Relaxed structures: HfWC

The outermost plane of Hf on both faces of a (11-20) film of HfWC was replaced by V, Zr or Ta. The film has 15 atoms in its cell. They relaxed, at the in-plane lattice that an earlier step gave it.

A (11-20) film of HfWC, about 8 Å thick, relaxed in PBE (VASP):
15
Lattice="5.0296 0 0 0 5.4066 0 0 0 19.2433" pbc="T T F"
Hf 3.858 0.929 6.456
C 0.137 2.734 6.546
W 1.227 4.402 6.771
Hf 3.658 3.618 8.009
C 0.002 0.04 8.06
W 1.226 1.795 8.063
Hf 3.721 0.906 9.622
C 0.025 2.706 9.622
W 1.186 4.495 9.622
C 0.002 0.04 11.183
W 1.226 1.795 11.18
Hf 3.658 3.618 11.235
W 1.227 4.402 12.473
C 0.137 2.734 12.697
Hf 3.858 0.929 12.788

A (11-20) film of HfWC, about 8 Å thick, with V for the outermost Hf, spin-polarized, relaxed in PBE (VASP):
15
Lattice="5.0296 0 0 0 5.4066 0 0 0 19.3319" pbc="T T F"
C 0.085 2.667 6.574
V 3.895 1.076 6.79
W 1.217 4.33 6.837
Hf 3.668 3.626 8.05
C 0.024 0.033 8.083
W 1.223 1.792 8.097
Hf 3.721 0.907 9.666
C 0.028 2.702 9.666
W 1.174 4.487 9.666
C 0.024 0.033 11.249
W 1.223 1.792 11.235
Hf 3.668 3.626 11.282
V 3.895 1.076 12.542
W 1.217 4.33 12.495
C 0.085 2.667 12.758

A (11-20) film of HfWC, about 8 Å thick, with Zr for the outermost Hf, relaxed in PBE (VASP):
15
Lattice="5.0296 0 0 0 5.4066 0 0 0 19.3319" pbc="T T F"
Zr 3.905 0.919 6.434
C 0.151 2.752 6.593
W 1.226 4.419 6.82
C 5.02 0.033 8.113
W 1.208 1.79 8.113
Hf 3.649 3.614 8.055
Hf 3.701 0.901 9.666
C 0.01 2.701 9.666
W 1.176 4.486 9.666
C 5.02 0.033 11.219
W 1.208 1.79 11.219
Hf 3.649 3.614 11.277
W 1.226 4.419 12.512
C 0.151 2.752 12.739
Zr 3.905 0.919 12.898

A (11-20) film of HfWC, about 8 Å thick, with Ta for the outermost Hf, relaxed in PBE (VASP):
15
Lattice="5.0296 0 0 0 5.4066 0 0 0 19.3319" pbc="T T F"
Ta 3.864 0.965 6.649
C 0.091 2.7 6.571
W 1.219 4.404 6.793
Hf 3.653 3.631 8.043
C 0.026 0.026 8.112
W 1.256 1.785 8.065
Hf 3.733 0.928 9.666
C 0.038 2.71 9.666
W 1.159 4.484 9.666
C 0.026 0.026 11.22
W 1.256 1.785 11.267
Hf 3.653 3.631 11.289
W 1.219 4.404 12.539
Ta 3.864 0.965 12.683
C 0.091 2.7 12.761
